Ta2Nb2MoWP6 (Amm2)

Ta2Nb2MoWP6 was built from TaNbMoP3 (Amm2; itself made from MoP by substitution) by replacing 50% of the Mo by W in an ordered pattern.

Method
The geometry is from r2SCAN (VASP, 450 eV cutoff) under symmetry constraints. Values from PBEsol (VASP) and the machine-learned potential SevenNet-0 follow a separate relaxation.

Computing times, on virtual CPUs of a shared server
Method | k-points | One run
r2SCAN (VASP) | 10×5×10 | not given
r2SCAN (GPAW) | 10×5×10 | 19 min on 8 CPUs
PBEsol (VASP) | 10×5×10 | not given
rSCAN (GPAW) | 10×5×10 | 13 min on 8 CPUs
SevenNet-0 | n/a | under 1 s on 1 CPU
One run is the wall time to compute the 12-atom cell from scratch, at fixed geometry with those k-points, plus any analysis of its bands, orbitals and charges, which differs between methods.

The density of states is a broadened average over interpolated bands, and can be 20% or more from the value at the Fermi level itself. The formation energy's elemental references include orthorhombic P. The k-mesh alone can make changes of about 3% in the density of states, so its trend here is hardly resolved.

Properties
Property | r2SCAN | PBEsol | SevenNet-0
Formation energy (eV/atom) | −0.886 | −0.913 | −0.806
Volume per atom (Å³) | 15.38 | 15.06 | 15.45
Bulk modulus (GPa) | n/a | n/a | 197
Density of states within 0.4 eV of E_F (states/eV per atom) | 0.33 | 0.34 | n/a

It has no band gap in r2SCAN, and the states at the Fermi level are mainly Nb d, Ta d and Mo d.

Stability
At 0 K, SevenNet-0 finds no imaginary vibration in a supercell of 24 atoms.

Structure
The crystal is orthorhombic (Amm2). Its primitive cell in POSCAR format:
Ta2Nb2MoWP6
1.0
0 -3.292 0
6.5285 0 0
0 1.646 8.5855
P Nb W Mo Ta
6 2 1 1 2
Direct
0.5556 0.7414 0.1112
0.5556 0.2586 0.1112
0.2211 0.7455 0.4421
0.2211 0.2545 0.4421
0.8902 0.7478 0.7804
0.8902 0.2522 0.7804
0.0012 0 0.0024
0.6654 0 0.3308
0.0004 0.5 0.0008
0.6663 0.5 0.3325
0.3333 0 0.6666
0.333 0.5 0.666